Relaxed structures: AlB2P2Sb

In AlB2P2Sb, a fraction x of the P atoms was replaced by As. Every composition used one cell of 12 atoms with 4 of these sites, and the atoms and the lattice relaxed.

AlB2P2Sb (P3m1), relaxed in HSE06:
{"group": "P3m1", "cell": {"a": 3.59, "c": 8.952}, "sites": [["Al", "1b", "1/3", "2/3", 0.9997], ["B", "1a", 0, 0, 0.3315], ["B", "1c", "2/3", "1/3", 0.6743], ["P", "1b", "1/3", "2/3", 0.2651], ["P", "1c", "2/3", "1/3", 0.8937], ["Sb", "1a", 0, 0, 0.5857]]}

AlB2P2Sb (P3m1), relaxed in r2SCANh:
{"group": "P3m1", "cell": {"a": 3.596, "c": 8.955}, "sites": [["Al", "1a", 0, 0, 0.9994], ["B", "1b", "1/3", "2/3", 0.6747], ["B", "1c", "2/3", "1/3", 0.3314], ["P", "1a", 0, 0, 0.2645], ["P", "1b", "1/3", "2/3", 0.8943], ["Sb", "1c", "2/3", "1/3", 0.5858]]}

Al2B4AsP3Sb2 (Cm), relaxed in PBEsol:
{"group": "Cm", "cell": {"a": 19.067, "b": 3.61, "c": 6.253, "beta": 109.14}, "sites": [["Al", "2a", 0.0003, 0.5, 0.4983], ["Al", "2a", 0.4966, 0.5, 0.9984], ["As", "2a", 0.1326, 0, 0.1354], ["B", "2a", 0.1669, 0, 0.8227], ["B", "2a", 0.1675, 0.5, 0.3452], ["B", "2a", 0.3361, 0.5, 0.1705], ["B", "2a", 0.3382, 0, 0.6705], ["P", "2a", 0.1334, 0.5, 0.6306], ["P", "2a", 0.4453, 0.5, 0.281], ["P", "2a", 0.4467, 0, 0.7776], ["Sb", "2a", 0.2932, 0, 0.9579], ["Sb", "2a", 0.2932, 0.5, 0.462]]}

Al2B4AsP3Sb2 (Cm), relaxed in r2SCAN:
{"group": "Cm", "cell": {"a": 19.113, "b": 3.63, "c": 6.288, "beta": 109.2}, "sites": [["Al", "2a", 0.4963, 0.5, 0.9978], ["Al", "2a", 0.4997, 0, 0.498], ["As", "2a", 0.1319, 0, 0.1349], ["B", "2a", 0.167, 0, 0.823], ["B", "2a", 0.1674, 0.5, 0.3449], ["B", "2a", 0.3364, 0.5, 0.1708], ["B", "2a", 0.3383, 0, 0.6707], ["P", "2a", 0.1327, 0.5, 0.6297], ["P", "2a", 0.446, 0.5, 0.2814], ["P", "2a", 0.4473, 0, 0.7786], ["Sb", "2a", 0.2935, 0.5, 0.4621], ["Sb", "2a", 0.2935, 0, 0.9583]]}

AlB2AsPSb (Cm), relaxed in PBEsol:
{"group": "Cm", "cell": {"a": 19.211, "b": 3.634, "c": 6.293, "beta": 109.1}, "sites": [["Al", "2a", 0.0026, 0.5, 0.5092], ["Al", "2a", 0.4979, 0.5, 0.9913], ["As", "2a", 0.1332, 0, 0.1351], ["As", "2a", 0.4462, 0.5, 0.2811], ["B", "2a", 0.1672, 0.5, 0.3461], ["B", "2a", 0.1675, 0, 0.8222], ["B", "2a", 0.3323, 0.5, 0.1667], ["B", "2a", 0.3379, 0, 0.6698], ["P", "2a", 0.1341, 0.5, 0.6325], ["P", "2a", 0.4461, 0, 0.7778], ["Sb", "2a", 0.2924, 0, 0.956], ["Sb", "2a", 0.2925, 0.5, 0.4622]]}

AlB2AsPSb (Cm), relaxed in r2SCAN:
{"group": "Cm", "cell": {"a": 19.255, "b": 3.654, "c": 6.33, "beta": 109.16}, "sites": [["Al", "2a", 0.002, 0.5, 0.5082], ["Al", "2a", 0.4975, 0.5, 0.9911], ["As", "2a", 0.1325, 0, 0.1346], ["As", "2a", 0.4469, 0.5, 0.2815], ["B", "2a", 0.1672, 0.5, 0.3459], ["B", "2a", 0.1675, 0, 0.8225], ["B", "2a", 0.3326, 0.5, 0.167], ["B", "2a", 0.3382, 0, 0.6702], ["P", "2a", 0.1333, 0.5, 0.6315], ["P", "2a", 0.4468, 0, 0.7787], ["Sb", "2a", 0.2926, 0, 0.9564], ["Sb", "2a", 0.2928, 0.5, 0.4624]]}

AlB2AsPSb (Cm), relaxed in r2SCANh:
{"group": "Cm", "cell": {"a": 19.218, "b": 3.645, "c": 6.315, "beta": 109.15}, "sites": [["Al", "2a", 0.002, 0.5, 0.5081], ["Al", "2a", 0.4976, 0.5, 0.9913], ["As", "2a", 0.1326, 0, 0.1345], ["As", "2a", 0.4468, 0.5, 0.2814], ["B", "2a", 0.1673, 0.5, 0.3456], ["B", "2a", 0.1676, 0, 0.8229], ["B", "2a", 0.3326, 0.5, 0.167], ["B", "2a", 0.338, 0, 0.6701], ["P", "2a", 0.1333, 0.5, 0.6317], ["P", "2a", 0.4468, 0, 0.7786], ["Sb", "2a", 0.2926, 0, 0.9564], ["Sb", "2a", 0.2928, 0.5, 0.4623]]}

Al2B4As3PSb2 (Cm), relaxed in PBEsol:
{"group": "Cm", "cell": {"a": 19.34, "b": 3.662, "c": 6.339, "beta": 109.12}, "sites": [["Al", "2a", 0.001, 0.5, 0.5099], ["Al", "2a", 0.0021, 0, 0.9934], ["As", "2a", 0.0535, 0, 0.386], ["As", "2a", 0.3662, 0, 0.3676], ["As", "2a", 0.3663, 0.5, 0.8648], ["B", "2a", 0.1632, 0.5, 0.9963], ["B", "2a", 0.1665, 0, 0.5], ["B", "2a", 0.3305, 0.5, 0.4963], ["B", "2a", 0.3314, 0, 0.9988], ["P", "2a", 0.0554, 0.5, 0.8898], ["Sb", "2a", 0.2068, 0, 0.8744], ["Sb", "2a", 0.2069, 0.5, 0.3727]]}

Al2B4As3PSb2 (Cm), relaxed in r2SCAN:
{"group": "Cm", "cell": {"a": 19.384, "b": 3.681, "c": 6.374, "beta": 109.19}, "sites": [["Al", "2a", 0.0015, 0.5, 0.5097], ["Al", "2a", 0.0025, 0, 0.9944], ["As", "2a", 0.0529, 0, 0.3855], ["As", "2a", 0.367, 0, 0.3683], ["As", "2a", 0.3671, 0.5, 0.8657], ["B", "2a", 0.1629, 0.5, 0.996], ["B", "2a", 0.1663, 0, 0.4998], ["B", "2a", 0.3307, 0.5, 0.4964], ["B", "2a", 0.3314, 0, 0.9989], ["P", "2a", 0.0545, 0.5, 0.8886], ["Sb", "2a", 0.2066, 0, 0.8741], ["Sb", "2a", 0.2068, 0.5, 0.3726]]}

AlB2As2Sb (P3m1), relaxed in HSE06:
{"group": "P3m1", "cell": {"a": 3.691, "c": 9.216}, "sites": [["Al", "1a", 0, 0, 0.0002], ["As", "1a", 0, 0, 0.2682], ["As", "1b", "1/3", "2/3", 0.8918], ["B", "1b", "1/3", "2/3", 0.6663], ["B", "1c", "2/3", "1/3", 0.3386], ["Sb", "1c", "2/3", "1/3", 0.5849]]}

AlB2As2Sb (started in P3m1), relaxed in PBEsol:
{"group": "Cm", "cell": {"a": 6.38, "b": 3.686, "c": 9.212, "beta": 90.02}, "sites": [["Al", "2a", 0, 0, 0.0007], ["As", "2a", 0.3334, 0, 0.8913], ["As", "2a", 0.5, 0.5, 0.2687], ["B", "2a", 0.1666, 0.5, 0.3384], ["B", "2a", 0.3333, 0, 0.6662], ["Sb", "2a", "1/6", 0.5, 0.5846]]}

AlB2As2Sb (started in P3m1), relaxed in r2SCAN:
{"group": "Cm", "cell": {"a": 6.416, "b": 3.706, "c": 9.227, "beta": 90.01}, "sites": [["Al", "2a", 0, 0, 0.9997], ["As", "2a", 0, 0, 0.2672], ["As", "2a", 0.3334, 0, 0.893], ["B", "2a", 0.1666, 0.5, 0.3383], ["B", "2a", 0.3333, 0, 0.6669], ["Sb", "2a", 0.1667, 0.5, 0.585]]}

AlB2As2Sb (P3m1), relaxed in r2SCANh:
{"group": "P3m1", "cell": {"a": 3.695, "c": 9.209}, "sites": [["Al", "1b", "1/3", "2/3", 0.0002], ["As", "1b", "1/3", "2/3", 0.7326], ["As", "1c", "2/3", "1/3", 0.1072], ["B", "1a", 0, 0, 0.6617], ["B", "1c", "2/3", "1/3", 0.3332], ["Sb", "1a", 0, 0, 0.415]]}
